Relaxed structures: Cu2Sb

In Cu2Sb, one Sb atom in 8 was replaced by P, Ge or Bi. All runs used one cell of 24 atoms, in which the atoms and the lattice relaxed.

P substituting for Sb in Cu2Sb (P4/nmm), 1 in 8, relaxed in PBE (VASP):
{"group": "I4mm", "cell": {"a": 8.007, "c": 12.194}, "sites": [["Cu", "2a", 0, 0, 0.1674], ["Cu", "2a", 0, 0, 0.636], ["Cu", "4b", 0, 0.5, 0.1254], ["Cu", "8c", 0.2488, 0.2488, 0.3646], ["Cu", "8d", 0, 0.2393, 0.4937], ["Cu", "8d", 0, 0.2431, 0.0009], ["P", "2a", 0, 0, 0.3679], ["Sb", "2a", 0, 0, 0.8486], ["Sb", "4b", 0, 0.5, 0.3469], ["Sb", "8c", 0.2497, 0.2497, 0.1496]]}

Ge substituting for Sb in Cu2Sb (P4/nmm), 1 in 8, relaxed in PBE (VASP):
{"group": "I4mm", "cell": {"a": 8.007, "c": 12.258}, "sites": [["Cu", "2a", 0, 0, 0.1468], ["Cu", "2a", 0, 0, 0.6339], ["Cu", "4b", 0, 0.5, 0.1296], ["Cu", "8c", 0.2461, 0.2461, 0.3663], ["Cu", "8d", 0, 0.2437, 0.4977], ["Cu", "8d", 0, 0.2463, 0.9999], ["Ge", "2a", 0, 0, 0.3544], ["Sb", "2a", 0, 0, 0.8485], ["Sb", "4b", 0, 0.5, 0.3488], ["Sb", "8c", 0.249, 0.249, 0.151]]}

Bi substituting for Sb in Cu2Sb (P4/nmm), 1 in 8, relaxed in PBE (VASP):
{"group": "I4mm", "cell": {"a": 8.089, "c": 12.374}, "sites": [["Bi", "2a", 0, 0, 0.3439], ["Cu", "2a", 0, 0, 0.1207], ["Cu", "2a", 0, 0, 0.6302], ["Cu", "4b", 0, 0.5, 0.135], ["Cu", "8c", 0.2469, 0.2469, 0.8688], ["Cu", "8d", 0, 0.254, 0.502], ["Cu", "8d", 0, 0.2541, 0.9999], ["Sb", "2a", 0, 0, 0.8495], ["Sb", "4b", 0, 0.5, 0.3499], ["Sb", "8c", 0.2496, 0.2496, 0.1508]]}

Bi substituting for Sb in Cu2Sb (P4/nmm), 1 in 8, relaxed in r2SCAN (VASP):
{"group": "I4mm", "cell": {"a": 8.024, "c": 12.182}, "sites": [["Bi", "2a", 0, 0, 0.3451], ["Cu", "2a", 0, 0, 0.1213], ["Cu", "2a", 0, 0, 0.6307], ["Cu", "4b", 0, 0.5, 0.1356], ["Cu", "8c", 0.2467, 0.2467, 0.8681], ["Cu", "8d", 0, 0.2539, 0.0001], ["Cu", "8d", 0, 0.2541, 0.5019], ["Sb", "2a", 0, 0, 0.8511], ["Sb", "4b", 0, 0.5, 0.3514], ["Sb", "8c", 0.2497, 0.2497, 0.1494]]}
